CoAlCl6 (C2/m)

CoAlCl6 was derived from CoAlCl6 (C2) by rearranging the Al and Co atoms into a pattern of space group C2/m.

VASP relaxed the cell in r2SCAN+rVV10, with PBE PAW potentials (Al, Cl, Co), a 450 eV cutoff, Gaussian smearing of 0.02 eV. That geometry also served for the hybrid HSE06 (VASP). A copy was also relaxed with rev-vdW-DF2 (VASP).

Computing times, on virtual CPUs of a shared Intel Xeon server
Method | k-points | One run
r2SCAN+rVV10 (VASP) | 5×4×4 | 5.7 min on 16 CPUs
rev-vdW-DF2 (VASP) | 5×4×4 | 2.4 min on 6 CPUs
r2SCAN (VASP) | 5×4×4 | 6.9 min on 4 CPUs
SCAN+rVV10 (VASP) | 5×4×4 | 10 min on 4 CPUs
DSH (VASP) | 3×2×2 | 5.5 min on 12 CPUs
HSE06 (VASP) | 3×2×2 | 4.1 min on 12 CPUs
One run is the wall time to compute the 16-atom cell from scratch, at fixed geometry with those k-points, plus any analysis of its bands, orbitals and charges, which differs between methods. One run of DSH (VASP) leaves out the run for its permittivity.

The properties listed below are for a state with no moment on Co.

The crystal is monoclinic (C2/m). Its primitive cell in extended XYZ format, in Å:
16
Lattice="5.8168 0 0.0266 -0.9845 -5.0344 -5.7107 -0.9845 5.0344 -5.7107" pbc="T T T"
Al 1.924 3.386 -5.697
Al 1.924 -0.031 -5.697
Co -0.985 -1.707 -5.711
Co -0.985 -5.007 -5.711
Cl -0.142 -3.357 -4.454
Cl 2.717 1.677 -4.337
Cl 1.13 1.677 -7.057
Cl 3.99 -3.357 -6.941
Cl 3.836 -0.158 -6.972
Cl 1.842 -0.067 -1.288
Cl 2.006 -0.067 -10.107
Cl 0.011 -0.158 -4.423
Cl 0.011 3.513 -4.423
Cl 2.99 -1.613 -4.396
Cl 0.857 -1.613 -6.998
Cl 3.836 3.513 -6.972

Al has 6 Cl at 2.30 to 2.32 Å; Co has 6 Cl at 2.24 to 2.25 Å.

Method | Band gap (eV) | Formation energy (eV/atom) | Volume per atom (Å³)
r2SCAN+rVV10 | 1.85 | −1.387 | 20.89
HSE06 | 3.47 | n/a | n/a
rev-vdW-DF2 | 1.21 | −1.264 | 20.97

In r2SCAN+rVV10 the valence edge is mainly Co d and Cl p; the conduction edge is mainly Co d and Cl p. The hybrid DSH in the program VASP disagrees on the band gap, giving 5.15 eV.